Relaxed structures from a DFT study of Na on Ti's site in TiO2 (I41/amd)

They can include metastable forms and reference structures, such as a clean host or a free molecule. Learned potentials proposed many of the starting structures, and made any amorphous part.

A periodic cell (NaO96Ti47, charge +3, atomic moments summing to 1.7 μB), relaxed in r2SCAN:
144
Lattice="0 -7.5551 9.58 0 7.5551 9.58 -11.3326 -7.5551 0" pbc="T T T"
O -3.771 -2.809 0.81
Ti -11.317 -8.322 1.159
Ti -7.476 -4.727 1.192
O -5.603 -4.712 1.65
O -1.881 -0.9 1.576
O -9.227 -4.793 1.776
O -11.324 -8.444 3.158
O -3.707 -4.737 3.183
O -3.763 -0.856 3.172
O -7.393 -4.669 3.332
Ti -9.443 -8.447 3.535
Ti -1.865 -0.911 3.534
Ti -9.146 -4.722 3.599
Ti -5.622 -0.931 3.595
Ti -5.507 -4.715 3.658
O -1.949 -2.798 3.907
O -9.52 -6.556 4
O -5.598 -6.607 4.02
O -5.553 -2.809 4.013
O -1.873 0.996 4.033
O -9.441 -8.472 5.535
O -1.891 -0.924 5.539
O -9.419 -4.723 5.645
O -5.655 -4.713 5.613
O -1.937 -4.703 5.557
O -5.711 -0.924 5.581
O -2.035 2.839 5.733
Ti -9.326 -10.346 5.833
Ti -2.039 -2.803 5.837
Ti -9.454 -6.6 5.988
Ti -5.674 -6.603 6.005
Ti -9.481 -2.874 6.015
O -0.009 -2.872 6.029
Ti -5.735 -2.817 5.979
Ti -5.686 0.938 6
Ti -1.916 0.886 6.051
O -7.58 -6.612 6.404
O -3.798 -6.594 6.401
O -7.577 -2.844 6.382
O -3.83 -2.799 6.353
O -3.782 0.898 6.432
O -0.022 1.016 6.412
O -0.031 4.742 6.394
O -9.465 -10.354 7.846
Ti -0.019 -3.039 7.822
O -1.901 -2.74 7.821
O -9.492 -6.685 8.002
O -5.687 -6.611 7.997
O -1.9 -6.637 7.952
O -9.459 -2.818 7.972
O -5.676 -2.818 7.977
O -1.872 0.83 8.03
O -5.67 0.975 7.987
O -1.916 4.78 8.027
Ti -3.77 -2.818 8.336
Ti -7.579 -10.389 8.361
Ti -7.559 -6.635 8.377
Ti -3.768 -6.601 8.351
Ti -0.006 -6.578 8.388
O -0.067 -4.71 8.351
Ti -7.558 -2.813 8.378
Ti -3.809 0.929 8.414
Ti -7.575 0.958 8.37
Ti -0.003 1.168 8.357
Ti -0.003 4.837 8.377
O -11.308 -8.636 8.607
O -3.824 -4.699 8.736
O -11.33 -0.92 8.735
O -7.584 -8.517 8.788
O -3.842 -8.473 8.804
O -7.621 -4.731 8.758
O -3.83 -0.962 8.818
O -7.572 -0.931 8.765
O -3.759 2.827 8.799
O -0.036 2.91 8.762
O -0.032 -1.932 9.655
O -11.331 -14.118 10.261
O -7.594 -2.823 10.346
Na -10.923 -11.814 10.374
O -7.536 -10.385 10.363
O -7.614 -6.627 10.367
O -11.328 -6.517 10.353
O -3.662 -6.543 10.374
O -3.599 -2.874 10.362
O -11.311 -2.762 10.358
O -7.43 0.944 10.352
O -3.737 0.92 10.396
Ti -7.677 -4.723 10.698
Ti -4.025 -4.71 10.698
Ti -7.536 -0.927 10.747
Ti -7.54 -8.516 10.777
Ti -3.768 -8.461 10.765
Ti -3.774 -0.974 10.789
Ti -3.764 2.831 10.758
Ti -0.029 3.011 10.81
O -5.75 -4.698 11.082
O -9.485 -8.56 11.238
O -5.667 -8.44 11.176
Ti -11.326 -8.13 11.156
O -9.474 -4.717 11.165
O -5.637 -1.033 11.178
O -9.424 -0.866 11.151
O -1.868 2.854 11.172
O -1.843 -0.973 11.265
O -1.383 -4.54 11.526
O -0.433 -4.576 12.479
O -7.56 -4.731 12.722
O -3.842 -4.714 12.654
O -7.545 -0.844 12.743
O -7.534 -8.578 12.774
O -11.316 -4.68 12.768
O -3.789 -0.956 12.782
O -0.002 -0.82 12.965
Ti -9.425 -4.755 13.183
Ti -5.75 -4.717 13.207
Ti -5.696 -0.926 13.182
Ti -1.854 2.812 13.178
Ti -9.347 -8.55 13.257
Ti -1.98 -0.952 13.265
Ti -2.172 -4.716 13.446
O -9.395 -6.625 13.549
O -9.356 -2.804 13.487
O -9.567 -10.436 13.573
O -5.68 -6.599 13.572
O -5.684 -2.826 13.571
O -1.904 0.949 13.577
O -1.925 -2.829 13.67
O -9.415 -4.72 15.115
O -5.628 -4.716 15.131
O -9.37 -8.517 15.176
O -5.693 -0.939 15.165
O -1.967 -0.92 15.215
Ti -9.462 -6.61 15.558
Ti -5.637 -2.81 15.561
Ti -1.874 0.976 15.578
Ti -1.916 -2.771 15.665
O -7.528 -2.842 15.938
O -0.002 0.907 15.879
O -7.546 -6.566 15.972
O -3.804 -2.791 16.013
O -9.448 -6.61 17.525
O -5.696 -2.862 17.567
Ti -3.82 -2.815 18.009
O -7.624 -4.709 18.387

A periodic cell (NaO48Ti23, atomic moments summing to 0.9 μB), relaxed in r2SCAN:
72
Lattice="0 0 9.58 -7.5551 7.5551 0 -9.4438 -1.8888 4.79" pbc="T T T"
Ti -3.718 2.857 1.247
Ti -7.562 6.611 1.191
O -5.636 2.842 1.619
O -9.452 6.591 1.641
O -7.568 2.821 3.135
Ti -9.421 2.501 3.182
O -3.808 2.811 3.244
O -7.608 6.485 3.239
O -11.292 6.519 3.258
Ti -5.677 -0.945 3.627
Ti -5.629 2.804 3.611
Ti -9.45 6.865 3.573
O -9.463 0.855 3.724
O -1.882 1.031 3.95
O -5.666 0.922 4.028
O -13.212 4.716 4.031
O -5.686 4.701 4.025
O -9.39 4.379 4.174
O -9.511 3.422 5.125
O -9.489 -1.058 5.535
O -9.449 6.685 5.545
O -5.65 -0.96 5.614
O -5.654 2.827 5.598
O -13.268 2.864 5.583
Na -9.403 1.102 5.901
Ti -5.657 0.935 6.048
Ti -13.265 4.729 6.014
Ti -5.681 4.693 5.991
Ti -1.867 1.072 6.072
Ti -9.453 5.049 6.337
O -3.741 0.961 6.447
O -15.131 4.722 6.437
O -7.596 4.683 6.445
O -7.424 0.974 6.489
O -11.404 1.176 6.47
O -11.322 4.754 6.463
O -1.858 0.849 7.979
O -13.258 4.732 8.007
O -5.634 4.681 7.989
O -5.594 0.914 8.064
O -9.45 4.805 8.142
O -9.427 1.017 8.225
Ti -7.593 0.886 8.341
Ti -11.246 1.062 8.312
Ti -3.784 0.981 8.424
Ti -15.17 4.699 8.426
Ti -7.466 4.654 8.464
Ti -11.442 4.78 8.461
O -7.584 -0.987 8.805
O -7.465 2.792 8.78
O -11.393 2.897 8.792
O -3.676 2.855 8.813
O -7.49 6.521 8.779
O -11.336 6.631 8.851
O -7.467 0.902 10.415
O -11.394 0.976 10.403
O -3.723 0.963 10.433
O -15.122 4.693 10.394
O -11.371 4.743 10.409
O -7.542 4.673 10.387
Ti -7.432 2.775 10.721
Ti -11.422 2.861 10.738
Ti -7.572 -0.944 10.802
Ti -11.345 6.645 10.818
O -9.442 2.73 10.956
O -9.431 -0.968 11.149
O -5.643 -0.945 11.237
O -13.251 2.847 11.186
O -11.309 2.9 12.704
O -7.541 -1.013 12.784
Ti -13.196 2.844 13.194
Ti -9.425 -1.04 13.25

A periodic cell (NaO48Ti23, charge +3, net moment 2 μB), relaxed in HSE06:
72
Lattice="0 0 9.58 -7.5551 7.5551 0 -9.4438 -1.8888 4.79" pbc="T T T"
Ti -4.043 2.862 1.173
Ti -7.539 6.619 1.178
O -5.761 2.839 1.522
O -9.429 6.659 1.643
O -7.626 2.737 3.106
O -3.9 2.848 3.11
Ti -9.528 2.489 3.17
O -11.276 6.577 3.246
O -7.583 6.573 3.217
Ti -9.42 6.894 3.545
Ti -5.643 -0.963 3.627
Ti -5.827 2.808 3.643
O -9.399 4.498 3.916
O -1.849 1.071 3.986
O -13.271 4.694 4.049
O -5.748 4.686 4.024
O -5.644 0.923 4.051
O -9.491 3.655 4.919
O -9.389 -1.055 5.508
O -9.45 6.704 5.534
O -5.552 -0.983 5.594
O -13.154 2.818 5.615
O -5.725 2.813 5.556
Na -8.991 1.283 5.66
Ti -5.551 0.903 6.012
Ti -13.258 4.722 6.022
Ti -5.75 4.713 5.986
Ti -1.797 1.019 6.085
O -15.108 4.665 6.434
Ti -9.478 5.086 6.35
O -3.705 0.965 6.505
O -11.32 4.727 6.502
O -7.626 4.681 6.453
O -7.277 0.792 6.597
O -10.879 1.136 6.719
O -9.966 1.183 7.656
O -1.794 0.778 7.98
O -5.677 4.596 7.999
O -13.262 4.78 8.009
O -9.476 4.863 8.134
O -5.472 0.98 8.164
Ti -7.2 0.853 8.402
Ti -15.169 4.714 8.417
Ti -3.592 0.984 8.459
Ti -7.493 4.658 8.46
Ti -11.46 4.83 8.462
Ti -11.676 1.069 8.63
O -7.661 2.719 8.733
O -7.594 -0.968 8.813
O -11.509 2.909 8.844
O -3.673 2.856 8.832
O -7.456 6.508 8.777
O -11.344 6.664 8.891
O -7.484 0.89 10.405
O -7.596 4.646 10.351
O -15.132 4.692 10.379
O -11.363 4.788 10.429
O -11.504 0.983 10.462
O -3.635 1.023 10.465
Ti -7.641 2.755 10.637
Ti -7.553 -0.959 10.805
Ti -11.523 2.993 10.781
Ti -11.334 6.694 10.846
O -9.531 2.704 10.944
O -9.411 -0.947 11.132
O -5.624 -0.915 11.249
O -13.318 2.872 11.202
O -11.378 2.92 12.694
O -7.515 -0.977 12.778
O -9.572 0.851 13.239
Ti -13.249 2.849 13.2
Ti -9.343 -1.06 13.271

A periodic cell (NaO48Ti23, charge +2, net moment 1 μB), relaxed in HSE06:
72
Lattice="0 0 9.58 -7.5551 7.5551 0 -9.4438 -1.8888 4.79" pbc="T T T"
Ti -3.828 2.826 1.229
Ti -7.535 6.295 1.283
O -9.386 6.829 1.513
O -5.745 2.792 1.653
O -11.337 6.741 3.09
O -7.666 2.712 3.153
O -7.546 6.657 3.155
O -3.923 2.884 3.275
Ti -9.491 3.256 3.472
Ti -9.455 6.834 3.488
Ti -5.627 -0.963 3.564
Ti -5.766 2.791 3.616
O -9.537 4.974 3.645
O -5.731 0.907 4.006
O -1.986 1.039 4.028
O -13.17 4.71 3.987
O -5.798 4.681 4.028
O -9.147 0.204 4.769
O -9.282 3.238 5.275
O -5.655 -0.971 5.543
O -9.454 6.678 5.47
O -8.287 -0.253 5.631
O -13.236 2.819 5.569
O -5.753 2.783 5.61
Ti -5.51 0.892 5.971
Ti -1.885 1.023 5.978
Ti -13.196 4.689 5.963
Ti -5.655 4.655 6.005
Ti -9.441 4.888 5.997
O -7.671 0.739 6.276
O -3.749 0.906 6.385
Na -9.697 1.694 6.397
O -15.127 4.699 6.375
O -11.33 4.742 6.385
O -11.542 0.809 6.535
O -7.527 4.834 6.468
O -5.708 0.951 7.862
O -13.223 4.66 7.936
O -9.442 4.729 7.929
O -1.824 1.032 7.96
O -5.667 4.683 8.004
O -9.468 0.859 8.323
Ti -11.499 0.981 8.38
Ti -3.889 0.98 8.402
Ti -7.53 4.574 8.35
Ti -15.082 4.65 8.368
Ti -11.335 4.738 8.367
Ti -7.755 0.83 8.529
O -11.313 6.625 8.744
O -7.48 -1.028 8.786
O -11.346 2.844 8.78
O -7.564 2.782 8.768
O -3.786 2.828 8.795
O -7.542 6.604 8.93
O -3.927 0.942 10.309
O -15.038 4.65 10.345
O -11.302 4.75 10.336
O -7.587 0.852 10.406
O -11.391 0.961 10.432
O -7.595 4.605 10.424
Ti -7.417 -1.093 10.744
Ti -11.287 6.626 10.711
Ti -7.582 2.673 10.822
Ti -11.333 2.833 10.751
O -9.433 -1.12 11.086
O -5.633 -1.005 11.147
O -9.481 2.839 11.09
O -13.233 2.825 11.208
O -7.547 -1.014 12.687
O -11.309 2.777 12.755
Ti -9.455 -1.249 12.897
Ti -13.203 2.812 13.168

A periodic cell (NaO48Ti23, charge +1), relaxed in HSE06:
72
Lattice="0 0 9.58 -7.5551 7.5551 0 -9.4438 -1.8888 4.79" pbc="T T T"
Ti -3.83 2.866 1.241
Ti -7.677 6.429 1.219
O -9.433 6.75 1.56
O -5.741 2.827 1.66
O -11.32 6.648 3.111
O -7.501 6.592 3.148
O -7.636 2.815 3.174
O -3.891 2.82 3.273
Ti -5.633 -0.953 3.564
Ti -9.487 2.763 3.643
Ti -5.707 2.804 3.607
Ti -9.471 6.616 3.618
O -9.473 0.846 3.818
O -9.468 4.784 3.932
O -5.773 0.912 4.013
O -1.903 0.991 3.982
O -13.206 4.726 3.976
O -5.724 4.698 4.055
O -5.387 -0.971 5.496
O -9.353 2.951 5.473
O -9.487 6.646 5.518
O -5.83 2.781 5.62
O -13.387 2.884 5.584
O -8.063 -0.925 5.843
Ti -1.934 0.996 5.914
Ti -13.056 4.73 5.946
Ti -9.407 4.708 5.917
Na -9.498 0.898 5.996
Ti -5.567 0.872 5.976
Ti -5.673 4.62 6.01
O -15.158 5.334 6.273
O -3.796 0.988 6.352
O -11.303 4.647 6.388
O -7.454 0.138 6.479
O -11.525 0.98 6.506
O -7.576 4.799 6.454
O -1.952 0.928 7.907
O -5.728 1.052 7.88
O -13.31 4.672 7.867
O -9.467 4.785 7.992
O -5.718 4.754 7.994
O -9.429 0.967 8.206
Ti -11.357 0.983 8.345
Ti -3.842 1 8.377
Ti -11.324 4.721 8.405
Ti -7.589 4.686 8.379
Ti -7.691 0.909 8.505
Ti -15.116 4.719 8.523
O -11.39 2.862 8.803
O -7.585 2.88 8.805
O -3.8 2.865 8.816
O -11.422 6.636 8.756
O -7.521 -0.971 8.871
O -7.594 6.815 8.998
O -3.843 0.971 10.32
O -11.342 4.757 10.338
O -7.567 0.938 10.395
O -11.392 0.976 10.399
O -15.095 4.697 10.386
O -7.533 4.712 10.426
Ti -11.343 6.648 10.716
Ti -7.476 -0.988 10.802
Ti -11.334 2.823 10.792
Ti -7.611 2.777 10.841
O -9.464 -0.944 11.089
O -5.64 -0.924 11.149
O -9.488 2.862 11.147
O -13.275 2.812 11.208
O -7.532 -1.019 12.688
O -11.368 2.836 12.76
Ti -9.489 -0.869 12.912
Ti -13.258 2.837 13.172

A periodic cell (NaO48Ti23, net moment 1 μB), relaxed in HSE06:
72
Lattice="0 0 9.58 -7.5551 7.5551 0 -9.4438 -1.8888 4.79" pbc="T T T"
Ti -3.841 2.832 1.234
Ti -7.537 6.416 1.242
O -9.411 6.756 1.582
O -5.744 2.841 1.65
O -11.336 6.649 3.127
O -7.633 2.833 3.164
O -7.548 6.651 3.192
O -3.91 2.857 3.284
Ti -5.647 -0.973 3.576
Ti -9.478 2.821 3.627
Ti -5.713 2.816 3.616
Ti -9.45 6.638 3.586
O -9.486 0.889 3.801
O -9.489 4.809 3.916
O -5.74 0.913 4.004
O -1.932 0.996 4.006
O -13.231 4.709 3.997
O -5.737 4.71 4.049
O -5.525 -0.991 5.537
O -9.346 3.003 5.455
O -9.466 6.654 5.531
O -13.236 2.825 5.566
O -5.811 2.793 5.611
O -8.19 -0.582 5.78
Ti -1.898 0.977 5.945
Ti -9.456 4.748 5.936
Ti -5.536 0.894 5.956
Na -9.618 1.034 5.999
Ti -13.19 4.688 5.986
Ti -5.687 4.672 6.005
O -7.541 0.369 6.374
O -3.778 0.955 6.354
O -15.094 4.649 6.422
O -11.322 4.677 6.409
O -7.569 4.815 6.449
O -11.561 0.859 6.539
O -1.932 0.929 7.921
O -5.735 0.989 7.854
O -13.22 4.714 7.961
O -9.444 4.791 7.984
O -5.708 4.756 8
O -9.449 0.971 8.219
Ti -11.374 0.965 8.374
Ti -3.83 0.968 8.379
Ti -15.103 4.694 8.386
Ti -11.327 4.727 8.39
Ti -7.585 4.701 8.371
Ti -7.705 0.921 8.509
O -7.516 -0.979 8.806
O -3.819 2.836 8.792
O -11.372 2.855 8.807
O -7.568 2.873 8.793
O -11.364 6.63 8.768
O -7.549 6.834 9.028
O -3.877 0.951 10.317
O -7.558 0.932 10.378
O -11.402 0.969 10.414
O -15.093 4.694 10.372
O -7.609 4.698 10.4
O -11.313 4.752 10.355
Ti -11.284 6.628 10.743
Ti -7.442 -1.04 10.755
Ti -11.34 2.829 10.779
Ti -7.609 2.773 10.819
O -5.633 -0.964 11.146
O -9.446 -0.935 11.11
O -9.483 2.844 11.139
O -13.271 2.82 11.203
O -7.519 -0.999 12.666
O -11.364 2.849 12.752
Ti -9.444 -0.832 12.94
Ti -13.238 2.821 13.169

A periodic cell (NaO48Ti23, charge -1), relaxed in HSE06:
72
Lattice="0 0 9.58 -7.5551 7.5551 0 -9.4438 -1.8888 4.79" pbc="T T T"
Ti -3.834 2.814 1.232
Ti -7.412 6.612 1.213
O -5.734 2.834 1.639
O -9.374 6.8 1.574
O -7.613 2.874 3.144
O -11.308 6.664 3.116
O -7.503 6.694 3.184
O -3.917 2.855 3.275
Ti -5.609 -0.991 3.549
Ti -5.73 2.788 3.629
Ti -9.445 2.888 3.599
Ti -9.396 6.679 3.555
O -9.491 0.984 3.753
O -9.465 4.861 3.911
O -5.748 0.891 4.001
O -1.933 1.001 4.039
O -13.229 4.694 3.989
O -5.723 4.697 4.069
O -9.325 3.049 5.438
O -5.493 -1.034 5.517
O -9.445 6.678 5.545
O -8.605 -0.802 5.648
O -13.172 2.804 5.553
O -5.855 2.763 5.61
Ti -5.676 0.796 5.968
Ti -1.894 0.972 6.022
Na -9.585 1.084 5.988
Ti -5.707 4.642 6.022
Ti -13.155 4.653 5.988
Ti -9.428 4.779 5.951
O -7.692 0.116 6.329
O -3.84 0.926 6.37
O -11.304 4.675 6.421
O -11.55 0.821 6.538
O -15.023 4.541 6.459
O -7.562 4.84 6.458
O -5.831 0.973 7.826
O -1.949 0.974 7.96
O -13.194 4.727 7.984
O -5.698 4.747 8.005
O -9.439 4.792 7.988
O -9.483 0.987 8.224
Ti -3.828 0.968 8.336
Ti -11.383 0.945 8.377
Ti -15.064 4.665 8.422
Ti -11.309 4.728 8.41
Ti -7.581 4.764 8.426
Ti -7.732 0.86 8.464
O -7.531 -1 8.849
O -3.847 2.827 8.778
O -11.38 2.852 8.815
O -7.586 2.892 8.8
O -11.361 6.642 8.76
O -7.582 6.779 8.941
O -7.566 0.936 10.349
O -3.897 0.95 10.309
O -11.392 0.965 10.438
O -15.082 4.687 10.397
O -11.298 4.768 10.358
O -7.544 4.781 10.397
Ti -7.583 2.832 10.748
Ti -11.257 6.65 10.742
Ti -7.485 -1.022 10.777
Ti -11.319 2.819 10.778
O -9.465 2.889 11.115
O -5.632 -0.975 11.157
O -9.435 -0.934 11.205
O -13.27 2.797 11.197
O -7.5 -0.965 12.704
O -11.353 2.881 12.738
Ti -9.357 -0.764 13.092
Ti -13.229 2.811 13.145

A periodic cell (NaO48Ti23, charge -3), relaxed in HSE06:
72
Lattice="0 0 9.58 -7.5551 7.5551 0 -9.4438 -1.8888 4.79" pbc="T T T"
Ti -7.554 6.611 1.139
Ti -3.775 2.833 1.257
O -5.694 2.837 1.642
O -9.447 6.601 1.595
O -7.581 2.863 3.17
O -11.341 6.643 3.17
O -7.543 6.664 3.155
O -3.865 2.836 3.257
Ti -5.671 -0.932 3.594
Ti -9.445 2.771 3.605
Ti -5.677 2.822 3.611
Ti -9.434 6.619 3.576
O -9.441 0.942 3.713
O -9.438 4.81 3.929
O -5.714 0.932 4.029
O -1.92 0.972 4.015
O -13.218 4.721 4.014
O -5.7 4.731 4.016
O -9.437 -1.095 5.444
O -9.47 2.982 5.444
O -9.455 6.64 5.543
O -5.653 -0.952 5.574
O -13.245 2.843 5.575
O -5.662 2.837 5.59
Ti -9.443 4.719 5.926
Na -9.442 0.943 5.987
Ti -5.667 0.943 6.048
Ti -1.879 0.954 5.988
Ti -13.22 4.721 5.988
Ti -5.661 4.726 5.986
O -3.75 0.95 6.432
O -15.102 4.707 6.401
O -11.342 4.749 6.402
O -7.553 4.736 6.383
O -7.405 0.942 6.532
O -11.481 0.958 6.53
O -9.453 4.66 7.944
O -5.574 0.931 8.046
O -1.86 0.905 7.957
O -13.22 4.717 7.962
O -5.656 4.675 7.957
O -9.443 0.942 8.262
Ti -11.279 0.942 8.369
Ti -7.617 0.946 8.37
Ti -3.769 0.953 8.402
Ti -15.123 4.729 8.381
Ti -11.32 4.716 8.38
Ti -7.566 4.711 8.363
O -7.544 6.52 8.719
O -7.512 -0.96 8.81
O -11.366 2.848 8.809
O -7.517 2.806 8.808
O -3.719 2.843 8.822
O -11.286 6.6 8.808
O -7.554 4.694 10.334
O -7.524 0.931 10.43
O -3.789 0.941 10.382
O -11.369 0.959 10.428
O -15.097 4.712 10.355
O -11.355 4.732 10.354
Ti -7.572 -0.926 10.778
Ti -11.316 2.816 10.778
Ti -7.564 2.825 10.778
Ti -11.335 6.605 10.779
O -9.43 -0.976 11.124
O -9.458 2.868 11.127
O -5.656 -0.955 11.201
O -13.232 2.853 11.2
O -7.539 -0.987 12.745
O -11.348 2.868 12.745
Ti -9.445 -0.891 13.185
Ti -13.218 2.821 13.174

A periodic cell (NaO48Ti23, charge -2, net moment 1 μB), relaxed in HSE06:
72
Lattice="0 0 9.58 -7.5551 7.5551 0 -9.4438 -1.8888 4.79" pbc="T T T"
Ti -7.551 6.588 1.174
Ti -3.786 2.837 1.264
O -9.449 6.612 1.603
O -5.712 2.847 1.665
O -7.617 2.773 3.199
O -11.339 6.65 3.178
O -7.549 6.671 3.161
O -3.868 2.843 3.263
Ti -5.663 -0.929 3.605
O -9.444 0.943 3.618
Ti -5.669 2.809 3.626
Ti -9.455 2.993 3.589
Ti -9.439 6.701 3.575
O -9.431 4.84 3.918
O -5.688 0.928 4.041
O -1.923 0.992 4.021
O -13.217 4.721 4.013
O -5.732 4.719 4.02
O -9.416 -1.124 5.426
O -9.479 3.01 5.427
O -9.46 6.649 5.543
O -5.652 -0.957 5.583
O -13.249 2.846 5.583
O -5.642 2.834 5.603
Na -9.444 0.942 5.936
Ti -1.872 0.979 5.998
Ti -13.221 4.721 5.995
Ti -9.446 4.743 5.962
Ti -5.655 4.722 5.99
Ti -5.658 0.938 6.054
O -15.102 4.693 6.413
O -7.551 4.726 6.392
O -11.342 4.76 6.413
O -7.403 0.937 6.521
O -3.732 0.937 6.452
O -11.485 0.966 6.519
O -9.448 4.65 7.95
O -1.826 0.996 7.987
O -13.22 4.718 7.974
O -5.658 4.67 7.967
O -5.573 0.922 8.053
O -9.444 0.941 8.233
Ti -11.273 0.976 8.35
Ti -7.623 0.915 8.351
Ti -3.777 0.967 8.416
Ti -7.561 4.63 8.362
Ti -15.117 4.713 8.39
Ti -11.327 4.733 8.389
O -7.56 6.489 8.706
O -7.515 -0.967 8.814
O -7.515 2.785 8.813
O -3.746 2.846 8.833
O -11.365 2.855 8.815
O -11.255 6.611 8.811
O -7.545 4.684 10.332
O -7.548 0.924 10.428
O -3.808 0.944 10.394
O -11.343 0.966 10.426
O -15.079 4.704 10.36
O -11.373 4.74 10.36
Ti -7.569 -0.926 10.775
Ti -11.319 2.816 10.775
Ti -7.573 2.799 10.789
Ti -11.342 6.609 10.783
O -9.427 -1.046 11.117
O -9.461 2.939 11.119
O -5.665 -0.961 11.216
O -13.223 2.857 11.216
O -7.559 -0.936 12.767
O -11.328 2.819 12.767
Ti -9.435 -1.11 13.167
Ti -13.227 2.818 13.186

A periodic cell (NaO48Ti23, charge +2, net moment 1 μB), relaxed in DD-RSH-CAM:
72
Lattice="0 0 9.58 -7.5551 7.5551 0 -9.4438 -1.8888 4.79" pbc="T T T"
Ti -3.83 2.829 1.234
Ti -7.538 6.277 1.287
O -9.388 6.792 1.531
O -5.748 2.778 1.66
O -7.667 2.752 3.147
O -7.547 6.645 3.145
O -11.339 6.74 3.084
O -3.921 2.87 3.265
Ti -9.495 3.276 3.469
Ti -9.459 6.831 3.495
Ti -5.627 -0.962 3.562
Ti -5.751 2.793 3.612
O -9.529 4.988 3.68
O -5.738 0.906 4.014
O -1.974 1.041 4.033
O -13.184 4.714 3.997
O -5.778 4.684 4.034
O -9.087 0.172 4.784
O -9.341 3.236 5.269
O -5.644 -0.968 5.531
O -9.459 6.683 5.474
O -8.244 -0.27 5.633
O -13.248 2.825 5.559
O -5.739 2.782 5.595
Ti -5.507 0.896 5.966
Ti -1.89 1.022 5.973
Ti -13.201 4.692 5.963
Ti -5.657 4.66 6
Ti -9.453 4.885 5.995
O -7.641 0.724 6.29
O -3.744 0.92 6.401
Na -9.674 1.654 6.362
O -15.134 4.691 6.387
O -11.339 4.753 6.4
O -11.546 0.851 6.546
O -7.536 4.806 6.465
O -5.701 0.952 7.856
O -13.23 4.674 7.928
O -9.446 4.73 7.919
O -1.813 1.023 7.95
O -5.676 4.682 7.988
O -9.467 0.876 8.304
Ti -7.537 4.566 8.343
Ti -11.473 0.984 8.38
Ti -3.881 0.982 8.402
Ti -15.085 4.653 8.371
Ti -11.344 4.738 8.369
Ti -7.753 0.835 8.525
O -7.497 -1.023 8.795
O -7.567 2.778 8.779
O -3.789 2.832 8.807
O -11.365 2.85 8.795
O -11.322 6.628 8.757
O -7.545 6.598 8.941
O -3.897 0.945 10.305
O -15.042 4.652 10.338
O -11.31 4.752 10.327
O -7.59 0.854 10.394
O -11.385 0.965 10.422
O -7.586 4.595 10.403
Ti -7.425 -1.086 10.738
Ti -11.299 6.629 10.712
Ti -7.588 2.68 10.823
Ti -11.342 2.833 10.752
O -9.431 -1.124 11.095
O -9.484 2.844 11.107
O -5.638 -0.997 11.156
O -13.238 2.82 11.218
O -7.552 -1.025 12.674
O -11.318 2.813 12.741
Ti -9.45 -1.267 12.893
Ti -13.212 2.814 13.17

A periodic cell (NaO48Ti23, charge +1), relaxed in DD-RSH-CAM:
72
Lattice="0 0 9.58 -7.5551 7.5551 0 -9.4438 -1.8888 4.79" pbc="T T T"
Ti -3.826 2.86 1.245
Ti -7.686 6.42 1.219
O -9.438 6.718 1.577
O -5.74 2.831 1.663
O -11.324 6.65 3.104
O -7.497 6.583 3.132
O -7.633 2.817 3.161
O -3.896 2.831 3.259
Ti -5.635 -0.952 3.562
Ti -9.486 2.765 3.635
Ti -5.706 2.805 3.607
Ti -9.477 6.618 3.615
O -9.47 0.856 3.833
O -9.469 4.795 3.938
O -5.762 0.914 4.018
O -1.906 0.987 3.996
O -13.21 4.725 3.983
O -5.725 4.702 4.068
O -5.403 -0.971 5.482
O -9.383 2.973 5.456
O -9.466 6.649 5.514
O -5.8 2.777 5.607
O -13.36 2.884 5.573
O -8.058 -0.913 5.864
Ti -1.934 0.991 5.923
Ti -13.055 4.737 5.939
Ti -9.411 4.717 5.915
Na -9.49 0.939 6.006
Ti -5.56 0.866 5.973
Ti -5.675 4.623 6.01
O -15.172 5.361 6.276
O -3.793 0.965 6.367
O -11.307 4.68 6.402
O -7.445 0.139 6.496
O -11.527 0.956 6.515
O -7.576 4.775 6.455
O -13.326 4.669 7.847
O -1.949 0.946 7.899
O -5.724 1.041 7.869
O -9.465 4.779 7.984
O -5.717 4.753 7.984
O -9.426 0.96 8.205
Ti -11.349 0.975 8.342
Ti -3.836 1 8.383
Ti -11.32 4.716 8.404
Ti -7.586 4.652 8.366
Ti -7.694 0.892 8.504
Ti -15.121 4.719 8.525
O -11.385 2.861 8.807
O -7.585 2.864 8.811
O -3.807 2.865 8.826
O -11.414 6.631 8.767
O -7.529 -0.975 8.884
O -7.601 6.846 9.022
O -3.845 0.963 10.313
O -11.346 4.752 10.326
O -7.561 0.936 10.387
O -11.396 0.971 10.383
O -15.102 4.699 10.378
O -7.534 4.711 10.392
Ti -11.355 6.645 10.714
Ti -7.482 -0.985 10.805
Ti -11.337 2.819 10.785
Ti -7.605 2.779 10.839
O -9.46 -0.938 11.112
O -5.645 -0.937 11.159
O -13.277 2.81 11.215
O -9.486 2.856 11.156
O -7.537 -1.002 12.685
O -11.369 2.835 12.741
Ti -9.488 -0.852 12.929
Ti -13.255 2.836 13.17
